Crystal record: Zr6SiGeO16 (C2)

Zr6SiGeO16 was built from Zr6TiGeO16 (C2; itself made from Zr3GeO8 by substitution) by replacing Ti by Si.

The geometry is from PBE (VASP, 520 eV cutoff) under symmetry constraints. Values from the machine-learned potential MACE-MPA-0 follow a separate relaxation.

Computing times, on virtual CPUs of a shared server
Method | k-points | One run
PBE (VASP) | 8×8×4 | 4.4 min on 12 CPUs
MACE-MPA-0 | n/a | under 1 s on 1 CPU
One run is the wall time to compute the 24-atom cell from scratch, at fixed geometry with those k-points, plus any analysis of its bands, orbitals and charges, which differs between methods.

Property | PBE | MACE-MPA-0
Band gap (eV) | 4.00 | n/a
Formation energy (eV/atom) | −3.126 | −3.225
Volume per atom (Å³) | 11.11 | 11.30
Harmonic-mean electron mass (m_e) | 1.598 | n/a
Harmonic-mean hole mass (m_e) | 2.14 | n/a

In PBE the gap is indirect; the valence edge is mainly O p; the conduction edge is mainly Zr d.

At 0 K, MACE-MPA-0 finds it unstable against strain.

Monoclinic, C2 (No. 5), with a = 11.695 Å, b = 5.024 Å, c = 10.043 Å, β = 115.4°
O 4c (0.3375, 0.187, 0.2647), 4c (0.1594, 0.698, 0.2327), 4c (0.1625, 0.315, 0.4273), 4c (0.3405, 0.800, 0.0736), 4c (0.0880, 0.216, 0.1519), 4c (0.0840, 0.201, 0.6426), 4c (0.4107, 0.283, 0.0627), 4c (0.4170, 0.301, 0.5598)
Si 2b (0, 0.001, 1/2)
Ge 2a (0, 0.998, 0)
Zr 4c (0.0005, 0.500, 0.7469), 4c (0.2483, 0.003, 0.3745), 4c (0.2487, 0.497, 0.1246)

Zr has 8 O at 2.04 to 2.54 Å; Si has 4 O at 1.68 Å; Ge has 4 O at 1.80 Å.